Relaxed structures: GaAl2N3

In GaAl2N3, one Ga atom in 6 (site 2 of 2) was replaced by Si, Ti or Ge. All runs used one cell of 36 atoms, in which the atoms and the lattice relaxed.

Si substituting for Ga (site 2 of 2) in GaAl2N3 (Cm), 1 in 6, relaxed in PBE (VASP):
36
Lattice="-5.795 -4.7374 0.025 5.795 -4.7374 -0.025 -1.9009 0 7.2264" pbc="T T T"
Al 3.137 -6.317 0.39
Al -2.678 -4.738 0.39
Al 3.117 -3.158 0.365
Al 0.45 -7.905 0.788
Al 0.45 -4.728 0.788
Al 0.458 -1.579 0.775
N -4.378 -4.735 1.278
N 1.417 -3.161 1.253
N 1.442 -6.317 1.432
N -1.251 -7.902 1.644
N -1.251 -4.732 1.644
N -1.234 -1.579 1.649
Ga -1.379 -6.317 2.79
Ga 4.397 -4.747 2.775
Ga -1.398 -3.149 2.8
Si 1.712 -6.317 3.223
Ga -4.097 -4.737 3.233
Ga 1.698 -3.159 3.208
N 2.617 -4.873 3.725
N -3.065 -6.317 3.787
N -3.178 -3.023 3.75
N 0.154 -6.317 4.107
N -5.813 -4.737 4.215
N -0.018 -3.159 4.19
Al -0.079 -7.895 5.227
Al -0.079 -4.738 5.227
Al -0.105 -1.579 5.242
Al 3.023 -4.749 5.624
Al -2.772 -3.147 5.649
Al -2.782 -6.317 5.656
N -1.783 -7.882 6.122
N -1.783 -4.751 6.122
N -1.801 -1.579 6.134
N -4.482 -6.317 6.547
N 1.314 -4.747 6.531
N -4.481 -3.149 6.556

Ti substituting for Ga (site 2 of 2) in GaAl2N3 (Cm), 1 in 6, spin-polarized, relaxed in PBE (VASP):
36
Lattice="-5.7754 -4.7605 0.0171 5.7754 -4.7605 -0.0171 -1.8844 0 7.2649" pbc="T T T"
Al 3.115 -6.347 0.34
Al -2.667 -4.767 0.394
Al 3.109 -3.167 0.377
Al 0.444 -7.93 0.769
Al 0.444 -4.765 0.769
Al 0.433 -1.587 0.783
N 1.412 -6.347 1.198
N -4.38 -4.764 1.282
N 1.396 -3.17 1.264
N -1.247 -7.928 1.668
N -1.247 -4.767 1.668
N -1.275 -1.587 1.678
Ga -1.351 -6.347 2.832
Ga 4.405 -4.745 2.805
Ga -1.37 -3.189 2.822
Ti 1.78 -6.347 3.202
Ga -4.081 -4.788 3.242
Ga 1.695 -3.146 3.225
N -3.068 -6.347 3.801
N 2.699 -4.712 3.794
N -3.077 -3.222 3.811
N 0.026 -6.347 4.24
N -5.779 -4.765 4.24
N -0.004 -3.169 4.222
Al -0.084 -7.934 5.28
Al -0.084 -4.76 5.28
Al -0.098 -1.587 5.278
Al -2.743 -6.347 5.675
Al 3.031 -4.746 5.666
Al -2.745 -3.188 5.683
N -1.786 -7.936 6.166
N -1.786 -4.759 6.166
N -1.802 -1.587 6.17
N -4.452 -6.347 6.58
N 1.334 -4.746 6.564
N -4.442 -3.188 6.581

Ge substituting for Ga (site 2 of 2) in GaAl2N3 (Cm), 1 in 6, relaxed in PBE (VASP):
36
Lattice="-5.8045 -4.7452 0.0272 5.8045 -4.7452 -0.0272 -1.9064 0 7.279" pbc="T T T"
Al 3.137 -6.327 0.339
Al -2.675 -4.748 0.397
Al 3.129 -3.161 0.37
Al 0.441 -7.917 0.772
Al 0.441 -4.737 0.772
Al 0.452 -1.582 0.783
N 1.419 -6.327 1.2
N -4.387 -4.744 1.294
N 1.418 -3.165 1.267
N -1.252 -7.906 1.669
N -1.252 -4.748 1.669
N -1.256 -1.582 1.662
Ga -1.399 -6.327 2.832
Ga 4.43 -4.743 2.796
Ga -1.374 -3.165 2.824
Ge 1.697 -6.327 3.218
Ga 1.705 -3.158 3.231
Ga -4.099 -4.751 3.258
N -3.094 -6.327 3.815
N 2.715 -4.756 3.787
N -3.089 -3.153 3.814
N -0.011 -6.327 4.25
N 0.001 -3.164 4.224
N -5.803 -4.745 4.251
Al -0.11 -7.918 5.301
Al -0.11 -4.735 5.301
Al -0.097 -1.582 5.282
Al -2.771 -6.327 5.692
Al 3.034 -4.744 5.674
Al -2.77 -3.165 5.701
N -1.812 -7.917 6.182
N -1.812 -4.737 6.182
N -1.803 -1.582 6.184
N -4.482 -6.327 6.597
N 1.33 -4.736 6.563
N -4.475 -3.173 6.59
